Computed properties of W2AgNi (Pmmm)

This crystal was built from W2PtNi (Pmmm; itself made from NiFe by substitution) by replacing Pt by Ag.

PBE: plane-wave DFT (VASP), gave the structure
r2SCAN: meta-GGA DFT (our DFT code), relaxed for itself
PBEsol: plane-wave DFT (our DFT code), relaxed for itself

Computing times, on virtual CPUs of a shared Intel Xeon (Granite Rapids) server
Method | k-points | One run
PBE (VASP) | 13×9×6 | not given
PBEsol (our DFT code) | 13×9×6 | 17 s on 1 CPU
r2SCAN (our DFT code) | 13×9×6 | 98 s on 1 CPU
One run is the wall time to compute the 4-atom cell from scratch, at fixed geometry with those k-points, plus any analysis of its bands, orbitals and charges, which differs between methods.

A machine-learned potential finds that this structure, once disturbed, distorts and gains at least 11 meV per atom. The density of states is a broadened average over interpolated bands, and can be 20% or more from the value at the Fermi level itself. The properties listed below are for a state with no moment on Ni. The Fermi velocity is from interpolated bands, which at times puts it 10 to 20% too low.

Formation energy (eV/atom): PBE gives 0.471, r2SCAN gives 0.538, PBEsol gives 0.438
Volume per atom (Å³): PBE gives 15.05, r2SCAN gives 14.70, PBEsol gives 14.47
Density of states at E_F (states/eV per atom): PBE gives 1.05, r2SCAN gives 0.96, PBEsol gives 1.02
Mean Fermi velocity (10⁵ m/s): PBE gives 3.6, r2SCAN gives 4.0, PBEsol gives 3.7

It has no band gap in PBE, and the states at the Fermi level are mainly W d and Ni d. The machine-learned potential SevenNet-l3i5 has no result, as it relaxes the crystal to another structure.

In PBE it is unstable against its elements.

The crystal is orthorhombic (Pmmm). Its primitive cell in POSCAR format:
W2AgNi
1.0
-2.6833 0 0
0 -4.1388 0
0 0 5.4213
Ni W Ag
1 2 1
Direct
0.5 0.5 0.5
0 0 0.7327
0 0 0.2673
0.5 0.5 0